Relaxed structures: Hf2GaAl3

In Hf2GaAl3, every Al atom was replaced by Si, Zn or Ge. Each began in the structure of Hf2GaAl3, and the atoms and the lattice relaxed within its symmetry.

Hf2GaAl3 (R-3m), relaxed in WC (GPAW):
{"group": "R-3m", "cell": {"a": 5.245, "c": 12.754}, "sites": [["Al", "9d", 0, 0.5, 0.5], ["Ga", "3a", 0, 0, 0], ["Hf", "6c", 0, 0, 0.3764]]}

Hf2GaAl3 (R-3m), relaxed in optB88-vdW (CP2K):
{"group": "R-3m", "cell": {"a": 5.269, "c": 12.83}, "sites": [["Al", "9d", 0, 0.5, 0.5], ["Ga", "3a", 0, 0, 0], ["Hf", "6c", 0, 0, 0.3764]]}

Hf2GaSi3 (R-3m), relaxed in PBEsol (our DFT code):
{"group": "R-3m", "cell": {"a": 5.088, "c": 12.358}, "sites": [["Ga", "3a", 0, 0, 0], ["Hf", "6c", 0, 0, 0.3756], ["Si", "9d", 0, 0.5, 0.5]]}

Hf2GaSi3 (R-3m), relaxed in WC (GPAW):
{"group": "R-3m", "cell": {"a": 5.09, "c": 12.552}, "sites": [["Ga", "3a", 0, 0, 0], ["Hf", "6c", 0, 0, 0.3766], ["Si", "9d", 0, 0.5, 0.5]]}

Hf2GaSi3 (R-3m), relaxed in optB88-vdW (CP2K):
{"group": "R-3m", "cell": {"a": 5.168, "c": 12.553}, "sites": [["Ga", "3a", 0, 0, 0], ["Hf", "6c", 0, 0, 0.3755], ["Si", "9d", 0, 0.5, 0.5]]}

Hf2GaZn3 (R-3m), relaxed in PBEsol (our DFT code):
{"group": "R-3m", "cell": {"a": 5.093, "c": 12.707}, "sites": [["Ga", "3a", 0, 0, 0], ["Hf", "6c", 0, 0, 0.375], ["Zn", "9d", 0, 0.5, 0.5]]}

Hf2GaZn3 (R-3m), relaxed in WC (GPAW):
{"group": "R-3m", "cell": {"a": 5.103, "c": 12.745}, "sites": [["Ga", "3a", 0, 0, 0], ["Hf", "6c", 0, 0, 0.3751], ["Zn", "9d", 0, 0.5, 0.5]]}

Hf2GaZn3 (R-3m), relaxed in optB88-vdW (CP2K):
{"group": "R-3m", "cell": {"a": 5.177, "c": 12.967}, "sites": [["Ga", "3a", 0, 0, 0], ["Hf", "6c", 0, 0, 0.3751], ["Zn", "9d", 0, 0.5, 0.5]]}

Hf2GaGe3 (R-3m), unstable to distortion according to a learned potential, relaxed in PBEsol (our DFT code):
{"group": "R-3m", "cell": {"a": 5.48, "c": 12.147}, "sites": [["Ga", "3a", 0, 0, 0], ["Ge", "9d", 0, 0.5, 0.5], ["Hf", "6c", 0, 0, 0.3665]]}

Hf2GaGe3 (R-3m), unstable to distortion according to a learned potential, relaxed in WC (GPAW):
{"group": "R-3m", "cell": {"a": 5.502, "c": 12.204}, "sites": [["Ga", "3a", 0, 0, 0], ["Ge", "9d", 0, 0.5, 0.5], ["Hf", "6c", 0, 0, 0.3661]]}

Hf2GaGe3 (R-3m), unstable to distortion according to a learned potential, relaxed in optB88-vdW (CP2K):
{"group": "R-3m", "cell": {"a": 5.712, "c": 12.2}, "sites": [["Ga", "3a", 0, 0, 0], ["Ge", "9d", 0, 0.5, 0.5], ["Hf", "6c", 0, 0, 0.3623]]}

Hf2GaSi3 (R-3m), held on the lattice of Hf2GaAl3, relaxed in r2SCAN (our DFT code):
{"group": "R-3m", "cell": {"a": 5.25, "c": 12.727}, "sites": [["Ga", "3a", 0, 0, 0], ["Hf", "6c", 0, 0, 0.3755], ["Si", "9d", 0, 0.5, 0.5]]}

Hf2GaSi3 (R-3m), held on the lattice of Hf2GaAl3, relaxed in PBEsol (our DFT code):
{"group": "R-3m", "cell": {"a": 5.233, "c": 12.679}, "sites": [["Ga", "3a", 0, 0, 0], ["Hf", "6c", 0, 0, 0.3756], ["Si", "9d", 0, 0.5, 0.5]]}

Hf2GaSi3 (R-3m), held on the lattice of Hf2GaAl3, relaxed in WC (GPAW):
{"group": "R-3m", "cell": {"a": 5.245, "c": 12.754}, "sites": [["Ga", "3a", 0, 0, 0], ["Hf", "6c", 0, 0, 0.3758], ["Si", "9d", 0, 0.5, 0.5]]}

Hf2GaSi3 (R-3m), held on the lattice of Hf2GaAl3, relaxed in optB88-vdW (CP2K):
{"group": "R-3m", "cell": {"a": 5.268, "c": 12.837}, "sites": [["Ga", "3a", 0, 0, 0], ["Hf", "6c", 0, 0, 0.3758], ["Si", "9d", 0, 0.5, 0.5]]}
